Relaxed structures from a DFT study of interstitial Zn in HfZrO4 (Cmmm)

They can include metastable forms and reference structures, such as a clean host or a free molecule. Learned potentials proposed many of the starting structures, and made any amorphous part.

A periodic cell (Hf12O48ZnZr12, charge +2), relaxed in r2SCAN:
73
Lattice="6.855 -6.8707 0 -6.855 -6.8707 0 0 0 -9.7154" pbc="T T T"
Hf 3.405 -10.318 -9.71
Hf -3.478 -10.248 -9.679
Hf 0.018 -6.855 -9.71
Hf 0.046 -0.055 -9.679
O -1.387 -10.302 -9.641
O 4.81 -6.874 -9.641
O 0.028 -12.415 -8.111
Zr 0.059 -10.304 -8.092
O -3.44 -8.974 -8.072
O 3.39 -8.978 -8.114
O 0.032 -8.196 -8.114
Zr -3.395 -6.857 -8.092
Zr 3.366 -6.87 -8.091
O 0.013 -5.563 -8.096
O 3.395 -4.76 -8.11
O -3.444 -4.74 -8.098
Zr -0.035 -3.445 -8.092
O 0.008 -1.33 -8.072
Hf -0.013 -13.706 -6.486
O -1.331 -10.299 -6.482
O 1.348 -10.273 -6.458
Hf 3.429 -10.26 -6.484
O -4.783 -6.869 -6.502
O -2.082 -6.903 -6.467
Hf -0.006 -6.915 -6.484
O 2.074 -6.901 -6.458
O 4.755 -6.876 -6.482
Hf 3.436 -3.467 -6.486
O -1.35 -3.402 -6.468
O 1.352 -3.433 -6.501
O 0.022 -12.399 -4.851
Zr -0.019 -10.289 -4.871
O -3.442 -8.998 -4.865
Zr -3.487 -6.916 -4.892
Zr 3.441 -6.886 -4.87
O -0.002 -5.509 -4.928
O -3.429 -4.794 -4.929
O 3.402 -4.775 -4.851
Zr 0.054 -3.388 -4.891
O 0.011 -1.306 -4.865
O 3.407 -9.017 -4.782
O 0.017 -8.158 -4.78
O -1.372 -10.32 -3.271
Hf -6.831 -6.878 -3.258
O 4.796 -6.852 -3.271
O -2.123 -6.791 -3.263
Hf -0.125 -6.665 -3.292
Hf -3.309 -3.639 -3.292
O -1.31 -3.512 -3.263
Hf 3.398 -3.425 -3.258
O 1.355 -10.342 -3.183
O -4.775 -6.863 -3.227
O 2.07 -6.835 -3.182
O 1.343 -3.441 -3.227
Zn 1.71 -8.588 -2.433
O 3.454 -8.974 -1.676
O -0.032 -8.201 -1.675
O -0.075 -12.459 -1.602
Zr -0.225 -10.444 -1.568
O -3.413 -8.98 -1.629
Zr -3.426 -6.893 -1.604
Zr 3.646 -6.731 -1.568
O -0.027 -5.526 -1.592
O -3.404 -4.777 -1.591
O 3.499 -4.715 -1.602
Zr -0.008 -3.411 -1.605
O -0.018 -1.323 -1.629
O 1.306 -10.287 -0.085
O 2.117 -6.885 -0.084
O -4.758 -6.883 0
O -2.061 -6.894 -0.003
O -1.37 -3.408 -0.003
O 1.326 -3.422 0

A periodic cell (Hf12O48ZnZr12), relaxed in r2SCAN:
73
Lattice="6.855 -6.8707 0 -6.855 -6.8707 0 0 0 -9.7154" pbc="T T T"
Hf -3.467 -10.263 -9.68
Hf -6.815 -6.891 -9.684
O -2.072 -6.837 -9.709
Hf 0.001 -6.785 -9.679
Hf -3.401 -3.496 -9.69
O -1.35 -3.433 -9.695
O -1.386 -10.328 -9.623
O 4.852 -6.843 -9.553
O 0.093 -12.382 -8.107
Zr 0.075 -10.272 -8.099
O -3.406 -8.987 -8.072
O 3.395 -8.998 -8.12
O -0.003 -8.164 -8.118
Zr -3.422 -6.878 -8.078
Zr 3.296 -6.885 -8.127
O 0.008 -5.504 -8.081
O -3.446 -4.757 -8.081
O 3.325 -4.766 -8.113
Zr 0.017 -3.395 -8.077
O 0.015 -1.295 -8.066
Hf -0.047 -13.674 -6.483
O -1.313 -10.324 -6.481
Hf 3.447 -10.264 -6.477
O 1.373 -10.224 -6.458
O -4.787 -6.885 -6.5
O -2.093 -6.866 -6.452
Hf -0.011 -6.878 -6.489
O 4.741 -6.834 -6.48
Hf 3.462 -3.479 -6.478
O -1.342 -3.404 -6.468
O 1.372 -3.396 -6.476
O 2.039 -6.944 -6.405
Zr 0.037 -10.256 -4.853
O -3.424 -8.995 -4.872
Zr -3.49 -6.897 -4.88
Zr 3.406 -6.89 -4.858
O 0.026 -5.502 -4.895
O -3.472 -4.775 -4.89
Zr 0.042 -3.379 -4.881
O 0.016 -1.288 -4.874
O 0.08 -12.377 -4.839
O 3.446 -9.013 -4.818
O -0.029 -8.147 -4.823
O 3.373 -4.766 -4.841
O -1.38 -10.335 -3.306
Hf -6.824 -6.875 -3.256
O 4.834 -6.851 -3.339
O -2.099 -6.799 -3.269
Hf -0.06 -6.727 -3.288
Hf -3.357 -3.549 -3.283
O -1.33 -3.475 -3.265
Hf 3.394 -3.412 -3.263
O -4.757 -6.901 -3.202
O 1.345 -3.395 -3.222
O 1.358 -10.192 -3.128
O 2.074 -6.95 -3.147
Zn 1.721 -8.531 -1.851
O -0.061 -12.432 -1.609
Zr -0.262 -10.417 -1.594
O -3.375 -8.985 -1.619
O 3.576 -8.986 -1.636
O -0.151 -8.171 -1.639
Zr -3.388 -6.886 -1.61
Zr 3.763 -6.734 -1.569
O -0.007 -5.512 -1.613
O -3.422 -4.769 -1.613
O 3.515 -4.716 -1.61
Zr -0.026 -3.405 -1.612
O -0.026 -1.312 -1.616
O 2.078 -6.99 -0.211
O 1.341 -10.188 -0.126
O -4.742 -6.898 -0.011
O 1.339 -3.387 -0.012

A periodic cell (Hf12O48ZnZr12, charge +1, atomic moments summing to 0.8 μB), relaxed in r2SCAN:
73
Lattice="6.855 -6.8707 0 -6.855 -6.8707 0 0 0 -9.7154" pbc="T T T"
Hf -3.47 -10.261 -9.684
O -4.757 -6.889 -9.71
Hf 0.017 -6.846 -9.705
Hf -3.444 -3.46 -9.706
O 1.328 -3.414 -9.711
Hf 0.039 -0.046 -9.682
O -1.387 -10.286 -9.63
O 4.815 -6.879 -9.62
O 0.042 -12.408 -8.11
Zr 0.074 -10.3 -8.096
O -3.434 -8.983 -8.075
O 3.388 -8.986 -8.116
O 0.028 -8.188 -8.116
Zr -3.395 -6.867 -8.091
Zr 3.342 -6.876 -8.102
O -0.007 -5.55 -8.092
O -3.425 -4.751 -8.09
O 3.38 -4.767 -8.111
Zr -0.032 -3.436 -8.091
O 0.002 -1.321 -8.073
Hf -0.021 -13.704 -6.488
O -1.331 -10.303 -6.493
Hf 3.432 -10.262 -6.482
O -4.786 -6.879 -6.508
O -2.086 -6.913 -6.46
Hf -0.01 -6.91 -6.486
O 4.752 -6.874 -6.485
Hf 3.441 -3.468 -6.487
O -1.348 -3.388 -6.463
O 1.355 -3.422 -6.501
O 1.357 -10.262 -6.449
O 2.062 -6.92 -6.444
O 0.018 -12.393 -4.851
Zr -0.02 -10.282 -4.87
O -3.439 -9.003 -4.865
Zr -3.495 -6.92 -4.891
Zr 3.437 -6.89 -4.873
O -0.005 -5.503 -4.93
O -3.429 -4.801 -4.929
O 3.401 -4.779 -4.853
Zr 0.056 -3.381 -4.892
O 0.016 -1.298 -4.864
O 3.414 -9.025 -4.782
O 0.003 -8.152 -4.783
O -1.374 -10.31 -3.274
Hf -6.839 -6.868 -3.254
O 4.8 -6.881 -3.29
O -2.126 -6.797 -3.262
Hf -0.122 -6.663 -3.292
Hf -3.311 -3.639 -3.292
O -1.308 -3.506 -3.262
Hf 3.403 -3.434 -3.257
O 1.362 -10.329 -3.191
O -4.777 -6.874 -3.227
O 2.059 -6.844 -3.193
O 1.346 -3.431 -3.23
Zn 1.713 -8.585 -2.397
O 3.474 -8.992 -1.673
O -0.047 -8.182 -1.675
O -0.072 -12.449 -1.6
Zr -0.22 -10.423 -1.565
O -3.419 -8.989 -1.629
Zr -3.431 -6.898 -1.604
Zr 3.657 -6.753 -1.568
O -0.023 -5.518 -1.592
O -3.411 -4.786 -1.593
O 3.503 -4.726 -1.605
Zr -0.001 -3.408 -1.605
O -0.011 -1.317 -1.628
O 1.323 -10.267 -0.092
O 2.101 -6.902 -0.107
O -2.068 -6.904 -0.011
O -1.365 -3.399 -0.006

A periodic cell (Hf12O48ZnZr12, charge +2), relaxed in r2SCAN:
73
Lattice="6.855 -6.8707 0 -6.855 -6.8707 0 0 0 -9.7154" pbc="T T T"
O -1.361 -10.343 -9.702
O -4.776 -6.853 -9.712
O 4.779 -6.835 -9.702
O 1.34 -3.454 -9.712
O -3.416 -8.952 -8.158
O -0.02 -1.356 -8.158
Zr -0.006 -10.331 -8.108
O 3.462 -8.963 -8.086
O -0.042 -8.214 -8.085
Zr -3.376 -6.828 -8.131
Zr 3.426 -6.846 -8.106
O -0.015 -5.564 -8.111
O -3.42 -4.743 -8.112
Zr -0.059 -3.481 -8.13
O -0.013 -12.451 -8.041
O 3.429 -4.727 -8.043
O 1.371 -10.287 -6.527
Hf -3.535 -10.13 -6.536
O -4.749 -6.94 -6.511
O -2.091 -6.866 -6.463
Hf -0.039 -6.855 -6.504
O 2.049 -6.889 -6.527
Hf -3.397 -3.453 -6.504
O -1.345 -3.44 -6.463
O 1.312 -3.365 -6.509
Hf 0.099 -0.177 -6.535
O -1.356 -10.325 -6.402
O 4.774 -6.858 -6.402
Zn 5.136 -5.156 -5.464
O 0.073 -12.409 -4.896
O 0.026 -5.545 -4.866
O -3.46 -4.762 -4.867
O 3.346 -4.767 -4.896
Zr 0.251 -10.161 -4.814
O -3.452 -8.966 -4.844
O 3.337 -9.03 -4.846
O 0.08 -8.149 -4.847
Zr 3.167 -7.019 -4.815
Zr -3.455 -6.85 -4.85
Zr 0.021 -3.457 -4.849
O 0.017 -1.339 -4.843
O -1.311 -10.339 -3.345
O -2.106 -6.855 -3.251
O 4.73 -6.836 -3.345
O -1.329 -3.453 -3.251
Hf -3.419 -10.274 -3.23
O 1.386 -10.303 -3.154
O -4.798 -6.863 -3.233
O 2.033 -6.879 -3.154
Hf -0.059 -6.816 -3.203
Hf -3.375 -3.492 -3.203
O 1.362 -3.441 -3.233
Hf -0.017 -0.032 -3.23
O -0.037 -12.42 -1.641
Zr -0.069 -10.313 -1.618
O -3.405 -8.991 -1.62
O 3.467 -8.976 -1.639
O -0.047 -8.201 -1.638
Zr -3.448 -6.873 -1.613
Zr 3.487 -6.865 -1.62
O -0.014 -5.545 -1.595
O -3.421 -4.762 -1.595
O 3.455 -4.756 -1.643
Zr 0.012 -3.435 -1.613
O -0.031 -1.315 -1.621
Hf 0.006 -13.704 -0.011
O 1.318 -10.306 -0.005
Hf 3.405 -10.263 -0.009
O -2.074 -6.869 -0.022
Hf 0.015 -6.915 -0.009
O 2.1 -6.871 -0.007
Hf 3.413 -3.473 -0.013
O -1.362 -3.436 -0.021

A periodic cell (Hf12O48ZnZr12, charge +2), relaxed in r2SCAN:
73
Lattice="6.855 -6.8707 0 -6.855 -6.8707 0 0 0 -9.7154" pbc="T T T"
O 1.368 -10.301 -9.697
O 2.13 -6.907 -9.696
O -4.723 -6.984 -9.576
O 1.363 -3.354 -9.58
Zn -5.109 -8.605 -8.171
O 0.02 -12.42 -8.097
Zr -0.004 -10.308 -8.098
O -3.239 -8.994 -8.102
O 3.508 -8.992 -8.099
O -0.009 -8.214 -8.1
Zr 3.5 -6.895 -8.097
Zr -3.106 -6.725 -8.097
O -0.06 -5.614 -8.097
O 3.481 -4.786 -8.098
O -3.296 -4.72 -8.097
Zr -0.258 -3.609 -8.093
O -0.123 -1.342 -8.099
O -4.719 -6.981 -6.617
O 1.359 -3.355 -6.62
O -1.31 -10.352 -6.452
O 1.365 -10.298 -6.5
O 2.131 -6.908 -6.5
Hf -0.003 -13.677 -6.449
Hf 3.413 -10.272 -6.444
O -2.007 -6.867 -6.397
Hf 0.083 -6.932 -6.446
O 4.807 -6.852 -6.45
O -1.352 -3.472 -6.392
Hf 3.5 -3.527 -6.449
O -3.405 -9.016 -4.883
Zr -3.453 -6.911 -4.866
O 0.091 -5.544 -4.885
O -3.452 -4.792 -4.883
Zr 0.095 -3.425 -4.863
O 0.047 -1.32 -4.883
O 0.076 -12.425 -4.845
Zr 0.059 -10.302 -4.841
O 3.454 -9.005 -4.831
O 0.041 -8.201 -4.831
Zr 3.437 -6.904 -4.84
O 3.418 -4.78 -4.847
Hf -3.374 -10.298 -3.242
O -1.303 -10.325 -3.24
O 1.4 -10.321 -3.244
O -4.758 -6.925 -3.24
O -2.085 -6.875 -3.241
O 2.097 -6.885 -3.243
O 4.799 -6.881 -3.24
Hf 0.003 -6.826 -3.242
Hf -3.359 -3.509 -3.242
O -1.273 -3.461 -3.241
O 1.401 -3.412 -3.239
Hf 0.015 -0.04 -3.242
O 0.074 -12.421 -1.641
Zr 0.071 -10.298 -1.645
O -3.405 -9.019 -1.595
O 3.454 -9.007 -1.65
O 0.041 -8.199 -1.65
Zr -3.443 -6.913 -1.622
Zr 3.428 -6.91 -1.644
O 0.093 -5.543 -1.598
O -3.452 -4.794 -1.598
O 3.422 -4.785 -1.643
Zr 0.087 -3.424 -1.62
O 0.045 -1.317 -1.594
O -2.007 -6.862 -0.086
O -1.35 -3.473 -0.084
Hf -0.018 -13.659 -0.039
O -1.305 -10.359 -0.035
Hf 3.415 -10.275 -0.035
Hf 0.082 -6.928 -0.036
O 4.802 -6.846 -0.034
Hf 3.517 -3.543 -0.04

A periodic cell (Hf24O96ZnZr24, charge +2), relaxed in r2SCAN:
145
Lattice="-13.71 0 0 -6.855 -6.8707 9.7154 -6.855 6.8707 9.7154" pbc="T T T"
Hf -13.66 -0.005 0.012
O -11.609 -0.002 0.002
Hf -6.836 0.011 0.018
O -2.041 0.013 0.069
Zr -10.261 -0.002 1.629
Zr -3.472 0 1.642
O -15.797 0.006 3.227
Hf -13.711 0.023 3.225
O -11.625 -0.007 3.233
O -8.929 -0.022 3.238
Hf -6.856 -0.012 3.253
O -4.776 -0.004 3.253
Zr -13.705 -3.387 4.848
O -10.286 -2.131 4.85
Zr -10.289 -0.05 4.847
O -10.269 2.073 4.8
Zr -6.867 -3.437 4.868
O -17.134 -2.112 4.865
O -13.708 -1.305 4.85
O -6.859 -1.325 4.865
Zr -17.127 0 4.869
O -13.696 1.342 4.865
O -6.845 1.324 4.851
O -3.435 2.113 4.856
Hf -10.158 3.241 6.422
O -15.073 3.419 6.447
O -15.052 -3.461 6.468
O -12.366 -3.451 6.474
Hf -17.143 -3.442 6.478
Hf -10.287 -3.425 6.46
O -8.211 -3.437 6.476
O -5.514 -3.446 6.481
O -15.783 0.001 6.476
Hf -13.707 -0.011 6.461
O -11.627 0.015 6.474
O -8.941 0.025 6.468
Hf -6.851 0.005 6.478
O -4.77 0.009 6.481
Hf -17.164 3.434 6.473
O -12.349 3.418 6.532
O -8.168 3.398 6.461
O -5.509 3.441 6.492
Zn -11.995 5.153 7.315
O -6.89 -5.555 8.104
O -13.734 -5.535 8.118
O -17.134 -4.766 8.098
O -10.249 -4.72 8.108
Zr -13.714 -3.413 8.098
Zr -6.86 -3.429 8.094
O -17.13 -2.117 8.091
O -10.29 -2.109 8.085
O -13.703 -1.327 8.086
O -6.864 -1.32 8.091
Zr -17.133 -0.007 8.094
Zr -10.28 -0.023 8.098
O -13.744 1.285 8.108
O -6.859 1.329 8.099
O -17.104 2.118 8.104
O -10.26 2.099 8.118
Zr -6.857 3.436 8.11
O -17.119 4.755 8.1
O -10.253 4.773 8.052
O -13.738 5.533 8.051
O -6.874 5.55 8.1
Zr -13.935 3.288 8.151
O -12.402 3.459 9.637
O -19.219 -3.439 9.708
Hf -17.137 -3.442 9.706
O -15.056 -3.43 9.718
O -12.364 -3.426 9.714
Hf -10.284 -3.385 9.742
O -8.203 -3.423 9.722
Hf -13.709 -0.051 9.742
O -18.485 0.002 9.707
O -15.79 -0.014 9.722
O -11.629 -0.011 9.714
O -8.938 -0.007 9.718
Hf -6.856 0.005 9.706
O -19.24 3.436 9.718
Hf -17.188 3.44 9.727
Hf -10.303 3.423 9.734
O -8.224 3.453 9.712
O -15.77 6.851 9.712
O -15.098 3.421 9.784
O -13.688 -5.56 11.329
O -20.541 -5.539 11.334
O -17.131 -4.757 11.339
O -10.291 -4.753 11.324
Zr -20.554 -3.435 11.32
Zr -13.719 -3.444 11.331
O -17.142 -2.113 11.326
O -20.561 -1.324 11.326
Zr -17.15 -0.002 11.32
Zr -10.275 0.007 11.331
O -20.573 1.32 11.339
O -13.702 1.317 11.324
O -17.163 2.102 11.334
O -10.305 2.123 11.329
Zr -20.587 3.437 11.345
O -17.151 4.753 11.342
O -10.315 4.759 11.328
O -13.678 5.546 11.328
O -20.553 5.552 11.342
O -10.279 -2.101 11.351
O -13.715 -1.335 11.35
Zr -13.666 3.435 11.357
Hf -17.135 -3.411 12.931
O -12.353 -3.441 12.938
Hf -20.569 -0.025 12.931
O -11.641 0.005 12.938
O -19.223 3.442 12.948
Hf -17.138 3.411 12.941
O -15.052 3.427 12.942
O -21.9 -3.419 12.961
O -19.216 -3.413 12.96
O -15.051 -3.428 12.964
Hf -10.276 -3.443 12.959
O -22.652 -0.009 12.965
O -18.487 -0.024 12.96
O -15.803 -0.018 12.961
Hf -13.718 0.006 12.958
O -12.362 3.439 12.968
Hf -10.282 3.446 12.969
O -21.919 3.456 12.954
Zr -13.661 -3.436 14.55
O -20.578 1.361 14.516
Zr -20.571 -3.418 14.552
O -17.162 -2.149 14.636
O -10.296 -2.112 14.574
O -20.541 -1.288 14.636
O -13.698 -1.324 14.573
Zr -17.133 -0.018 14.552
Zr -10.333 -0.001 14.55
O -13.704 1.321 14.572
O -17.153 2.092 14.581
O -10.294 2.111 14.567
Hf -20.69 0.193 16.137
O -22.681 0.035 16.177
O -18.499 0.017 16.248
O -15.775 0.016 16.162
Hf -13.684 0 16.189
O -11.63 -0.007 16.207
Zr -23.992 -0.002 17.825
Zr -16.913 0.148 17.866
O -18.446 -0.024 19.352

A periodic cell (Hf24O96ZnZr24, charge +2), relaxed in r2SCAN:
145
Lattice="-13.71 0 0 -6.855 -6.8707 9.7154 -6.855 6.8707 9.7154" pbc="T T T"
Hf -13.707 0.011 0.014
O -2.078 0.006 0.01
Zr -10.276 0.043 1.608
Zr -3.438 0 1.626
O -15.796 -0.009 3.24
Hf -13.715 -0.006 3.237
O -11.625 -0.022 3.226
O -8.938 -0.01 3.234
Hf -6.859 0.019 3.217
O -4.782 0 3.233
O -6.861 1.33 4.847
O -10.277 2.105 4.846
Zr -13.698 -3.437 4.866
Zr -6.606 -3.277 4.902
O -10.3 -2.103 4.868
O -3.469 -2.119 4.861
O -13.704 -1.331 4.855
O -6.821 -1.282 4.864
Zr -10.288 0.018 4.855
Zr -3.432 0.007 4.853
O -13.701 1.319 4.851
O -3.436 2.116 4.851
Zr -13.705 3.428 4.853
Zr -6.85 3.417 4.855
O -8.164 -3.476 6.378
Hf -17.083 -3.44 6.487
O -15.035 -3.439 6.471
O -12.344 -3.444 6.476
Hf -10.273 -3.41 6.497
O -5.465 -3.414 6.549
O -15.791 -0.004 6.466
Hf -13.709 -0.007 6.464
O -11.626 0.001 6.477
O -8.936 0.009 6.472
O -4.776 0.012 6.481
Hf -6.857 0.051 6.501
Hf -17.138 3.442 6.464
O -15.056 3.439 6.466
O -12.361 3.423 6.481
Hf -10.281 3.383 6.5
O -8.202 3.426 6.471
O -5.512 3.435 6.478
O -13.726 -5.554 8.102
O -6.887 -5.551 8.085
O -17.122 -4.753 8.101
O -10.251 -4.756 8.085
Zr -13.696 -3.439 8.105
Zr -6.905 -3.44 8.11
O -17.109 -2.102 8.092
O -10.255 -2.121 8.091
O -13.706 -1.323 8.096
O -6.868 -1.321 8.081
Zr -17.128 0.002 8.081
Zr -10.286 -0.003 8.091
O -13.711 1.322 8.084
O -6.849 1.332 8.11
O -17.136 2.113 8.084
O -10.289 2.103 8.11
Zr -13.719 3.433 8.081
Zr -6.852 3.439 8.091
O -17.142 4.758 8.096
O -10.269 4.755 8.08
O -13.738 5.538 8.092
O -6.883 5.556 8.091
O -18.489 -6.855 9.712
O -15.793 -6.866 9.709
O -12.358 -3.452 9.712
O -19.227 -3.428 9.697
Hf -17.141 -3.408 9.701
O -15.054 -3.44 9.709
Hf -10.285 -3.447 9.729
O -8.204 -3.442 9.725
Hf -20.554 -0.011 9.717
O -18.468 0.013 9.725
O -15.785 0.024 9.716
Hf -13.703 0.021 9.686
O -11.622 0.003 9.721
O -8.924 -0.004 9.698
O -19.226 3.432 9.72
Hf -17.145 3.415 9.686
O -15.062 3.411 9.716
O -12.379 3.423 9.726
Hf -10.294 3.447 9.718
O -8.214 3.439 9.698
Hf -13.707 6.843 9.701
O -13.71 -5.564 11.32
O -20.562 -5.547 11.338
O -10.286 -4.759 11.338
O -17.138 -4.743 11.32
Zr -13.717 -3.479 11.323
Zr -20.555 -3.435 11.342
O -17.116 -2.093 11.344
O -10.271 -2.111 11.326
O -13.708 -1.356 11.284
O -20.577 -1.323 11.331
Zr -17.126 0.024 11.315
Zr -10.236 0.001 11.309
O -20.579 1.322 11.33
O -10.268 2.113 11.33
Zr -20.611 3.435 11.309
Zr -13.722 3.411 11.316
O -17.139 4.79 11.285
O -10.271 4.758 11.331
O -20.576 5.547 11.326
O -13.732 5.528 11.344
O -13.726 1.29 11.38
O -17.122 2.145 11.379
Hf -17.134 -3.456 12.932
O -19.21 -3.436 12.949
O -15.055 -3.426 12.949
O -12.368 -3.414 12.941
Hf -13.6 -0.168 12.894
Hf -20.597 0 12.945
O -18.505 -0.021 12.91
O -11.602 -0.034 12.932
Hf -10.251 3.435 12.946
O -19.245 3.469 12.932
O -12.343 3.457 12.91
Hf -17.247 3.601 12.894
O -21.907 -3.426 12.955
Hf -10.278 -3.429 12.952
O -22.65 0.007 12.968
O -15.78 0.027 13.027
O -21.908 3.428 12.967
O -15.068 3.406 13.028
Zn -15.423 1.716 13.977
O -13.639 1.338 14.542
O -17.207 2.097 14.542
O -17.172 -2.154 14.579
O -10.289 -2.105 14.571
O -20.523 -1.316 14.576
O -13.693 -1.333 14.584
Zr -17.387 -0.16 14.618
Zr -10.294 0.002 14.581
O -20.539 1.319 14.574
O -10.309 2.116 14.573
O -15.828 0.041 16.093
O -22.668 0.004 16.186
Hf -20.619 0.004 16.202
Hf -13.72 -0.026 16.212
O -11.649 0.009 16.192
O -18.528 -0.022 16.265
Zr -24.006 0.003 17.82
Zr -17.087 0.004 17.826
O -18.475 -0.008 19.412

A periodic cell (Hf12O48ZnZr12, charge +2), relaxed in r2SCAN:
73
Lattice="6.855 -6.8707 0 -6.855 -6.8707 0 0 0 -9.7154" pbc="T T T"
O 1.345 -10.335 -9.694
O -4.777 -6.901 -9.693
Hf -3.431 -3.456 -9.705
Hf 0 -0.04 -9.705
O 0.007 -12.435 -8.118
Zr -0.054 -10.315 -8.104
O -3.433 -9.041 -8.098
O 3.412 -9.016 -8.095
O 0.002 -8.196 -8.099
Zr -3.378 -6.925 -8.104
Zr 3.379 -6.91 -8.109
O 0.041 -5.568 -8.092
O -3.439 -4.803 -8.118
O 3.383 -4.802 -8.092
Zr 0.045 -3.458 -8.11
O 0.01 -1.352 -8.095
O -1.374 -10.388 -6.468
O 1.328 -10.344 -6.497
Hf -6.816 -6.855 -6.52
O -4.761 -6.894 -6.497
Hf 0.025 -6.887 -6.481
O 4.801 -6.88 -6.535
O -2.058 -6.85 -6.47
Hf -3.47 -3.514 -6.519
O -1.378 -3.488 -6.535
Hf 3.396 -3.479 -6.483
O 2.113 -6.895 -6.427
O 1.309 -3.473 -6.427
O 0 -12.454 -4.852
Zr 0.016 -10.372 -4.887
O -3.4 -8.987 -4.912
O 3.485 -9.042 -4.888
O -0.033 -8.252 -4.913
Zr 3.599 -7.014 -4.917
Zr -3.447 -6.868 -4.89
O -3.435 -4.785 -4.852
Zr -0.175 -3.354 -4.919
O -0.058 -1.325 -4.887
O 0.045 -5.577 -4.765
O 3.372 -4.793 -4.765
Zn 1.709 -5.182 -3.708
O 1.345 -10.311 -3.25
O 2.069 -7.007 -3.273
O -4.777 -6.924 -3.251
O 1.353 -3.359 -3.272
Hf 3.403 -10.328 -3.235
O -1.3 -10.245 -3.231
Hf -3.29 -10.093 -3.207
Hf -0.146 -7.149 -3.207
O -2.134 -6.99 -3.229
O 4.792 -6.911 -3.232
O -1.37 -3.455 -3.231
Hf 0.019 -0.039 -3.233
O 0.06 -5.611 -1.739
O 3.374 -4.755 -1.734
O 0.014 -12.468 -1.629
Zr 0.052 -10.388 -1.589
O 3.43 -9.003 -1.619
Zr 3.477 -6.911 -1.607
Zr -3.486 -6.849 -1.588
O -3.45 -4.771 -1.63
Zr -0.052 -3.457 -1.607
O -0.005 -1.362 -1.619
O -3.414 -8.972 -1.547
O -0.022 -8.267 -1.546
O -1.359 -10.389 -0.021
Hf 0.006 -6.856 -0.005
O 2.086 -6.876 -0.032
O 4.766 -6.881 0.001
O -2.072 -6.848 -0.022
O -1.343 -3.492 0.001
O 1.338 -3.491 -0.031
Hf 3.417 -3.514 -0.004

A periodic cell (Hf12O48ZnZr12, charge +2), relaxed in HSE06:
73
Lattice="6.855 -6.8707 0 -6.855 -6.8707 0 0 0 -9.7154" pbc="T T T"
Hf 3.409 -10.32 -9.712
Hf -3.482 -10.248 -9.676
Hf 0.015 -6.854 -9.712
O 4.799 -6.874 -9.65
Hf 0.05 -0.056 -9.675
O -1.375 -10.302 -9.65
O 0.029 -12.405 -8.11
Zr 0.05 -10.304 -8.092
O -3.438 -8.968 -8.074
O 3.387 -8.973 -8.114
O 0.035 -8.201 -8.114
Zr -3.4 -6.86 -8.088
Zr 3.375 -6.87 -8.092
O 0.013 -5.557 -8.099
O 3.395 -4.769 -8.109
O -3.446 -4.747 -8.1
Zr -0.031 -3.443 -8.088
O 0.006 -1.336 -8.074
Hf -0.013 -13.708 -6.488
O -1.318 -10.296 -6.476
O 1.334 -10.271 -6.46
Hf 3.43 -10.264 -6.484
O -4.773 -6.868 -6.499
O -2.092 -6.902 -6.47
Hf -0.006 -6.91 -6.484
O 2.089 -6.903 -6.46
O 4.741 -6.878 -6.476
Hf 3.435 -3.466 -6.488
O -1.34 -3.403 -6.47
O 1.341 -3.434 -6.499
O 0.022 -12.391 -4.853
Zr -0.019 -10.289 -4.868
O -3.442 -8.992 -4.864
Zr -3.487 -6.92 -4.897
Zr 3.442 -6.885 -4.867
O 0 -5.501 -4.925
O -3.431 -4.803 -4.926
O 3.401 -4.783 -4.852
Zr 0.054 -3.384 -4.897
O 0.01 -1.311 -4.864
O 3.402 -9.01 -4.78
O 0.021 -8.164 -4.779
O -1.358 -10.323 -3.266
Hf -6.829 -6.877 -3.26
O 4.782 -6.85 -3.266
O -2.137 -6.793 -3.264
Hf -0.135 -6.658 -3.294
Hf -3.298 -3.646 -3.293
O -1.295 -3.51 -3.264
Hf 3.397 -3.427 -3.26
O 1.348 -10.331 -3.179
O -4.763 -6.863 -3.229
O 2.075 -6.844 -3.178
O 1.331 -3.441 -3.229
Zn 1.711 -8.588 -2.426
O 3.45 -8.966 -1.681
O -0.027 -8.208 -1.68
O -0.079 -12.451 -1.601
Zr -0.225 -10.448 -1.566
O -3.413 -8.976 -1.629
Zr -3.427 -6.896 -1.604
Zr 3.647 -6.727 -1.566
O -0.028 -5.517 -1.594
O -3.403 -4.786 -1.593
O 3.503 -4.723 -1.601
Zr -0.006 -3.407 -1.604
O -0.018 -1.328 -1.629
O 1.295 -10.284 -0.082
O 2.129 -6.889 -0.082
O -4.744 -6.883 -0.001
O -2.076 -6.894 -0.001
O -1.356 -3.408 -0.002
O 1.312 -3.422 -0.002
